Computed properties of CrCuNi2 (F222)

CrCuNi2 was derived from CrRhNi2 (I-4m2) by replacing Rh by Cu.

Method
PBEsol: plane-wave DFT (GPAW), gave the structure
MACE-MPA-0: machine-learned potential, relaxed for itself

Computing times, on virtual CPUs of a shared Intel Xeon server
Method | k-points | One run
PBEsol (GPAW) | 9×9×8 | 8.4 min on 8 CPUs
MACE-MPA-0 | n/a | under 1 s on 1 CPU
PBEsol+DMFT (w2dynamics) | 20×20×20 | not given
One run is the wall time to compute the 8-atom cell from scratch, at fixed geometry with those k-points, plus any analysis of its bands, orbitals and charges, which differs between methods. DMFT's k-points and times are for primitive cells, which can have fewer atoms, and one run covers its bands and all the iterations of its loop.

To within 0.02 Å, the relaxed crystal has the higher symmetry I-4m2. In a test of crystals so near a higher symmetry, about one in twenty had stopped over 1 meV per atom short of its minimum. The density of states is a broadened average over interpolated bands, and can be 20% or more from the value at the Fermi level itself. Bulk CrCuNi2 was computed with one antiparallel order, which can lower its symmetry. At its relaxed geometry under PBEsol, the parallel order ends about 25 meV per magnetic atom higher, and no other order was tried.

Structure
The crystal is orthorhombic (F222). Its 8-atom cell in extended XYZ format, in Å:
8
Lattice="0 -2.4747 3.6218 0 2.4747 3.6218 -4.9545 0 0" pbc="T T T"
Cr 0 0 0
Cr -2.477 0 3.622
Ni 0 0 3.622
Ni -1.239 1.237 1.811
Ni -2.477 0 0
Ni -3.716 -1.237 1.811
Cu -1.239 -1.237 1.811
Cu -3.716 1.237 1.811

Stability
At 0 K, MACE-MPA-0 finds no imaginary vibration in a supercell of 64 atoms. In PBEsol it is unstable against its elements.

Properties
Method | Formation energy (eV/atom) | Volume per atom (Å³) | Bulk modulus (GPa) | Density of states within 0.4 eV of E_F (states/eV per atom)
PBEsol | 0.096 | 11.10 | n/a | 0.98
MACE-MPA-0 | 0.104 | 11.66 | 164 | n/a

It has no band gap in PBEsol, and the states at the Fermi level are mainly Cr d and Ni d. Dynamical mean-field theory (PBEsol+DMFT in w2dynamics; U = 4.5 eV and J = 0.7 eV on Cr d; U = 9.4 eV and J = 0.98 eV on Cu d; U = 8.5 eV and J = 0.93 eV on Ni d) describes the paramagnet at 600 K. Such results depend on U and J. The paramagnet is a bad metal, in which d electrons of Cr scatter too strongly to form quasiparticles, so it has no mass enhancement. It has unscreened d moments of up to 3.2 μB.